Ag2MnSi2O6 (Fdd2)

The starting structure is that of Na2ZnSi2O6 (Fdd2), with Zn replaced by Mn, and Na replaced by Ag.

VASP relaxed the atoms and the lattice in PBE+U, with PBE PAW potentials (O, Si, Mn_pv, Ag), a 520 eV cutoff, Gaussian smearing of 0.05 eV, U = 3.9 eV on Mn d and 4×4×4 k-points along the computed cell's own vectors. r2SCAN was run once at that geometry, with no U, from the same starting spins. The spins are collinear and spin–orbit coupling is left out, so no moment has an orbital part. An atom's moment is the part within a sphere round it, so the atoms' moments needn't add up to the cell's. In a test, such moments on V to Ni lay typically 0.2 to 0.4 μB from measured ordered moments. In a test, a search of spin orders like the one below ended with antiparallel spins for three in four known antiferromagnets, and with parallel ones for seven in eight ferromagnets.

Computing times, on virtual CPUs of a shared server
Method | k-points | Work | Runs | Total CPU time
PBE+U (VASP) | 4×4×4 | 1 cell of 22 atoms, relaxed | 4 | 56 min
r2SCAN (VASP) | 4×4×4 | 1 cell of 22 atoms, fixed geometry | 1 | 34 min
A total includes any relaxation, mostly from another method's geometry, and further runs for band edges, spin states, other properties or references, whose cells and meshes can differ.

The PBE+U formation energy is against the pure elements, each relaxed by the same method but with no U on Mn. It includes the fitted corrections of Wang et al. (2021) that the Materials Project uses: −0.687 eV for each O and −1.668 eV for each Mn. In a test on known compounds, such values lay typically 0.05 eV per atom from measured enthalpies, and over 0.18 in one case of ten. It doesn't show whether the crystal is stable against other compounds.

The crystal is orthorhombic, Fdd2 (No. 43), with a = 7.868 Å, b = 21.955 Å, c = 7.387 Å. These and the sites are of the conventional cell, and the computed one has 22 atoms.

Element | Site | Position | Spin moment in PBE+U (μB) | Spin moment in r2SCAN (μB)
O | 16b | 0.2070, 0.0216, 0.0820 | 0.03 | 0.05
O | 16b | 0.3729, 0.1189, 0.2050 | 0.00 | 0.00
O | 16b | 0.1762, 0.1690, 0.6115 | 0.02 | 0.04
Si | 16b | 0.2843, 0.0869, 0.0224 | 0.01 | 0.01
Mn | 8a | 0, 0, 0.2374 | 4.58 | 4.48
Ag | 16b | 0.2290, 0.0727, 0.5083 | 0.01 | 0.02

Net spin moment of the 22-atom cell: PBE+U gives 10.00 μB, r2SCAN gives 9.98 μB
Formation energy: PBE+U gives −2.199 eV/atom
Volume: PBE+U gives 14.50 Å³ per atom

In PBE+U the state given has parallel spins, and a gap at the computed k-points. Its spins started with sizes of 5 μB on Mn. The crystal was first relaxed from a start with parallel spins, and one other pattern of signs was then tried at that geometry. The first state is the one given. The other had antiparallel spins that cancel, and lay within 1 meV per atom of Mn of it, above or below. So small a difference leaves the true order open. The relaxation kept the symmetry of the atoms and their starting spins. Any distortions of under 0.02 Å were then averaged out.